Relaxed structures: MgHf12Al3

One point defect at a time was put into MgHf12Al3: Mg-on-Al antisite (site 1 of 2); Al-on-Hf antisite (site 2 of 5). The perfect cell has 32 atoms. Its lattice was held, and the atoms relaxed.

MgHf12Al3 (P4/mmm), relaxed in r2SCAN+D3(BJ):
{"group": "P4/mmm", "cell": {"a": 4.322, "c": 17.281}, "sites": [["Al", "1b", 0, 0, 0.5], ["Al", "2g", 0, 0, 0.2513], ["Hf", "1c", 0.5, 0.5, 0], ["Hf", "1d", 0.5, 0.5, 0.5], ["Hf", "2h", 0.5, 0.5, 0.2529], ["Hf", "4i", 0, 0.5, 0.1294], ["Hf", "4i", 0, 0.5, 0.3763], ["Mg", "1a", 0, 0, 0]]}

A neutral Mg-on-Al antisite (site 1 of 2) in MgHf12Al3 (P4/mmm), 32-atom cell, relaxed in r2SCAN:
{"group": "I4/mmm", "cell": {"a": 6.143, "c": 34.742}, "sites": [["Al", "2b", 0, 0, 0.5], ["Al", "4e", 0, 0, 0.1241], ["Al", "4e", 0, 0, 0.375], ["Hf", "4c", 0, 0.5, 0], ["Hf", "4d", 0, 0.5, 0.25], ["Hf", "8g", 0, 0.5, 0.1242], ["Hf", "16m", 0.2469, 0.2469, 0.4371], ["Hf", "16m", 0.2491, 0.2491, 0.1855], ["Mg", "2a", 0, 0, 0], ["Mg", "4e", 0, 0, 0.2501]]}

A neutral Mg-on-Al antisite (site 1 of 2) in MgHf12Al3 (P4/mmm), 32-atom cell, relaxed in PBEsol:
{"group": "I4/mmm", "cell": {"a": 6.09, "c": 34.424}, "sites": [["Al", "2b", 0, 0, 0.5], ["Al", "4e", 0, 0, 0.1241], ["Al", "4e", 0, 0, 0.3749], ["Hf", "4c", 0, 0.5, 0], ["Hf", "4d", 0, 0.5, 0.25], ["Hf", "8g", 0, 0.5, 0.1243], ["Hf", "16m", 0.2471, 0.2471, 0.4371], ["Hf", "16m", 0.2492, 0.2492, 0.1856], ["Mg", "2a", 0, 0, 0], ["Mg", "4e", 0, 0, 0.2501]]}

A neutral Mg-on-Al antisite (site 1 of 2) in MgHf12Al3 (P4/mmm), 32-atom cell, relaxed in r2SCAN+D3(BJ):
{"group": "I4/mmm", "cell": {"a": 6.113, "c": 34.562}, "sites": [["Al", "2b", 0, 0, 0.5], ["Al", "4e", 0, 0, 0.1241], ["Al", "4e", 0, 0, 0.375], ["Hf", "4c", 0, 0.5, 0], ["Hf", "4d", 0, 0.5, 0.25], ["Hf", "8g", 0, 0.5, 0.1242], ["Hf", "16m", 0.2471, 0.2471, 0.4371], ["Hf", "16m", 0.2491, 0.2491, 0.1856], ["Mg", "2a", 0, 0, 0], ["Mg", "4e", 0, 0, 0.2501]]}

A neutral Al-on-Hf antisite (site 2 of 5) in MgHf12Al3 (P4/mmm), 32-atom cell, relaxed in r2SCAN:
{"group": "I4/mmm", "cell": {"a": 6.143, "c": 34.742}, "sites": [["Al", "2b", 0, 0, 0.5], ["Al", "4c", 0, 0.5, 0], ["Al", "8g", 0, 0.5, 0.1228], ["Hf", "2a", 0, 0, 0], ["Hf", "4e", 0, 0, 0.1204], ["Hf", "4e", 0, 0, 0.2514], ["Hf", "4e", 0, 0, 0.3764], ["Hf", "16m", 0.2466, 0.2466, 0.4403], ["Hf", "16m", 0.2483, 0.2483, 0.1846], ["Mg", "4d", 0, 0.5, 0.25]]}

A neutral Al-on-Hf antisite (site 2 of 5) in MgHf12Al3 (P4/mmm), 32-atom cell, relaxed in PBEsol:
{"group": "I4/mmm", "cell": {"a": 6.09, "c": 34.424}, "sites": [["Al", "2b", 0, 0, 0.5], ["Al", "4c", 0, 0.5, 0], ["Al", "8g", 0, 0.5, 0.1231], ["Hf", "2a", 0, 0, 0], ["Hf", "4e", 0, 0, 0.1208], ["Hf", "4e", 0, 0, 0.2512], ["Hf", "4e", 0, 0, 0.3764], ["Hf", "16m", 0.2469, 0.2469, 0.44], ["Hf", "16m", 0.2485, 0.2485, 0.1848], ["Mg", "4d", 0, 0.5, 0.25]]}

A neutral Al-on-Hf antisite (site 2 of 5) in MgHf12Al3 (P4/mmm), 32-atom cell, relaxed in r2SCAN+D3(BJ):
{"group": "I4/mmm", "cell": {"a": 6.113, "c": 34.562}, "sites": [["Al", "2b", 0, 0, 0.5], ["Al", "4c", 0, 0.5, 0], ["Al", "8g", 0, 0.5, 0.1228], ["Hf", "2a", 0, 0, 0], ["Hf", "4e", 0, 0, 0.1204], ["Hf", "4e", 0, 0, 0.2514], ["Hf", "4e", 0, 0, 0.3763], ["Hf", "16m", 0.2466, 0.2466, 0.4403], ["Hf", "16m", 0.2482, 0.2482, 0.1847], ["Mg", "4d", 0, 0.5, 0.25]]}
